Relaxed structures: Mg2SnGeO6

Biaxial strain was applied to Mg2SnGeO6 in the (0001) plane. Positive strain is tensile. The atoms and the rest of the lattice relaxed, so that the only stress is the imposed one.

Mg2SnGeO6 (R3), -0.5% biaxial strain in the (0001) plane, relaxed in PBE (VASP):
{"group": "R3", "cell": {"a": 5.154, "c": 14.062}, "sites": [["Ge", "3a", 0, 0, 0.1514], ["Mg", "3a", 0, 0, 0.358], ["Mg", "3a", 0, 0, 0.6431], ["O", "9b", 0.0044, 0.3698, 0.4192], ["O", "9b", 0.0053, 0.7124, 0.2459], ["Sn", "3a", 0, 0, 0.8523]]}

Mg2SnGeO6 (R3), +0.5% biaxial strain in the (0001) plane, relaxed in PBE (VASP):
{"group": "R3", "cell": {"a": 5.206, "c": 13.977}, "sites": [["Ge", "3a", 0, 0, 0.1512], ["Mg", "3a", 0, 0, 0.3587], ["Mg", "3a", 0, 0, 0.6419], ["O", "9b", 0.004, 0.7122, 0.246], ["O", "9b", 0.0044, 0.3705, 0.4192], ["Sn", "3a", 0, 0, 0.8526]]}

Mg2SnGeO6 (R3), +1% biaxial strain in the (0001) plane, relaxed in PBE (VASP):
{"group": "R3", "cell": {"a": 5.232, "c": 13.937}, "sites": [["Ge", "3a", 0, 0, 0.8489], ["Mg", "3a", 0, 0, 0.3587], ["Mg", "3a", 0, 0, 0.641], ["O", "9b", 0.0375, 0.3377, 0.9141], ["O", "9b", 0.0455, 0.6701, 0.4207], ["Sn", "3a", 0, 0, 0.1473]]}

Mg2SnGeO6 (R3), +1% biaxial strain in the (0001) plane, other dimensions held, relaxed in PBE (VASP):
{"group": "R3", "cell": {"a": 5.232, "c": 14.019}, "sites": [["Ge", "3a", 0, 0, 0.8486], ["Mg", "3a", 0, 0, 0.3588], ["Mg", "3a", 0, 0, 0.6412], ["O", "9b", 0.0374, 0.3376, 0.9138], ["O", "9b", 0.0452, 0.6697, 0.4208], ["Sn", "3a", 0, 0, 0.1477]]}
